Relaxed structures: SrCaGaTaO6

Biaxial strain was applied to SrCaGaTaO6 in the (001) plane. Positive strain is tensile. The atoms and the rest of the lattice relaxed, so that the only stress is the imposed one.

SrCaGaTaO6 (I-4), unstable to distortion according to a learned potential, relaxed in r2SCAN (VASP):
{"group": "I-4", "cell": {"a": 5.496, "c": 7.925}, "sites": [["Ca", "2c", 0, 0.5, 0.25], ["Ga", "2a", 0, 0, 0], ["O", "4e", 0, 0, 0.25], ["O", "8g", 0.201, 0.7011, 0.0094], ["Sr", "2d", 0, 0.5, 0.75], ["Ta", "2b", 0, 0, 0.5]]}

SrCaGaTaO6 (I-4), +1.2% biaxial strain in the (001) plane, relaxed in r2SCAN (VASP):
{"group": "I-4", "cell": {"a": 5.563, "c": 7.851}, "sites": [["Ca", "2c", 0, 0.5, 0.25], ["Ga", "2a", 0, 0, 0], ["O", "4e", 0, 0, 0.2487], ["O", "8g", 0.2027, 0.2952, 0.491], ["Sr", "2d", 0, 0.5, 0.75], ["Ta", "2b", 0, 0, 0.5]]}

SrCaGaTaO6 (I-4), +1.2% biaxial strain in the (001) plane, relaxed in PBEsol (VASP):
{"group": "I-4", "cell": {"a": 5.544, "c": 7.834}, "sites": [["Ca", "2c", 0, 0.5, 0.25], ["Ga", "2a", 0, 0, 0], ["O", "4e", 0, 0, 0.2485], ["O", "8g", 0.1992, 0.2985, 0.4903], ["Sr", "2d", 0, 0.5, 0.75], ["Ta", "2b", 0, 0, 0.5]]}

SrCaGaTaO6 (I-4), +2.4% biaxial strain in the (001) plane, relaxed in r2SCAN (VASP):
{"group": "I-4", "cell": {"a": 5.629, "c": 7.784}, "sites": [["Ca", "2c", 0, 0.5, 0.25], ["Ga", "2a", 0, 0, 0], ["O", "4e", 0, 0, 0.2474], ["O", "8g", 0.2037, 0.2917, 0.4913], ["Sr", "2d", 0, 0.5, 0.75], ["Ta", "2b", 0, 0, 0.5]]}

SrCaGaTaO6 (I-4), +2.4% biaxial strain in the (001) plane, relaxed in PBEsol (VASP):
{"group": "I-4", "cell": {"a": 5.609, "c": 7.766}, "sites": [["Ca", "2c", 0, 0.5, 0.25], ["Ga", "2a", 0, 0, 0], ["O", "4e", 0, 0, 0.2472], ["O", "8g", 0.1999, 0.2951, 0.4906], ["Sr", "2d", 0, 0.5, 0.75], ["Ta", "2b", 0, 0, 0.5]]}

SrCaGaTaO6 (I-4), +3.6% biaxial strain in the (001) plane, relaxed in r2SCAN (VASP):
{"group": "I-4", "cell": {"a": 5.695, "c": 7.723}, "sites": [["Ca", "2c", 0, 0.5, 0.25], ["Ga", "2a", 0, 0, 0], ["O", "4e", 0, 0, 0.2462], ["O", "8g", 0.2038, 0.2887, 0.4915], ["Sr", "2d", 0, 0.5, 0.75], ["Ta", "2b", 0, 0, 0.5]]}

SrCaGaTaO6 (I-4), +3.6% biaxial strain in the (001) plane, relaxed in PBEsol (VASP):
{"group": "I-4", "cell": {"a": 5.675, "c": 7.704}, "sites": [["Ca", "2c", 0, 0.5, 0.25], ["Ga", "2a", 0, 0, 0], ["O", "4e", 0, 0, 0.2459], ["O", "8g", 0.1998, 0.2922, 0.4908], ["Sr", "2d", 0, 0.5, 0.75], ["Ta", "2b", 0, 0, 0.5]]}

SrCaGaTaO6 (I-4), +3.6% biaxial strain in the (001) plane, other dimensions held, relaxed in r2SCAN (VASP):
{"group": "I-4", "cell": {"a": 5.695, "c": 7.925}, "sites": [["Ca", "2c", 0, 0.5, 0.25], ["Ga", "2a", 0, 0, 0], ["O", "4e", 0, 0, 0.2486], ["O", "8g", 0.2041, 0.2894, 0.4918], ["Sr", "2d", 0, 0.5, 0.75], ["Ta", "2b", 0, 0, 0.5]]}

SrCaGaTaO6 (I-4), +3.6% biaxial strain in the (001) plane, other dimensions held, relaxed in PBEsol (VASP):
{"group": "I-4", "cell": {"a": 5.675, "c": 7.908}, "sites": [["Ca", "2c", 0, 0.5, 0.25], ["Ga", "2a", 0, 0, 0], ["O", "4e", 0, 0, 0.2485], ["O", "8g", 0.2003, 0.2928, 0.4911], ["Sr", "2d", 0, 0.5, 0.75], ["Ta", "2b", 0, 0, 0.5]]}
